Relaxed structures: PtAg3Cu4

In PtAg3Cu4, a fraction x of the Pt atoms was replaced by Ni. Every composition used one cell of 16 atoms with 2 of these sites, and the atoms and the lattice relaxed.

PtAg3Cu4 (Cm), relaxed in PBEsol:
{"group": "Cm", "cell": {"a": 4.729, "b": 2.719, "c": 17.421, "beta": 95.26}, "sites": [["Ag", "2a", 0.0033, 0, 0.0097], ["Ag", "2a", 0.1233, 0.5, 0.87], ["Ag", "2a", 0.2432, 0, 0.729], ["Cu", "2a", 0.1263, 0, 0.3799], ["Cu", "2a", 0.2562, 0.5, 0.269], ["Cu", "2a", 0.3679, 0.5, 0.6028], ["Cu", "2a", 0.4973, 0, 0.4917], ["Pt", "2a", 0.3825, 0, 0.1479]]}

NiAg3Cu4 (Cm), spin-polarized, relaxed in PBEsol:
{"group": "Cm", "cell": {"a": 4.669, "b": 2.678, "c": 17.168, "beta": 95.32}, "sites": [["Ag", "2a", 0.256, 0.5, 0.268], ["Ag", "2a", 0.3745, 0, 0.1233], ["Ag", "2a", 0.4929, 0.5, 0.9792], ["Cu", "2a", 0.0042, 0.5, 0.5119], ["Cu", "2a", 0.1326, 0, 0.3976], ["Cu", "2a", 0.2469, 0, 0.7411], ["Cu", "2a", 0.376, 0.5, 0.6266], ["Ni", "2a", 0.117, 0.5, 0.8523]]}
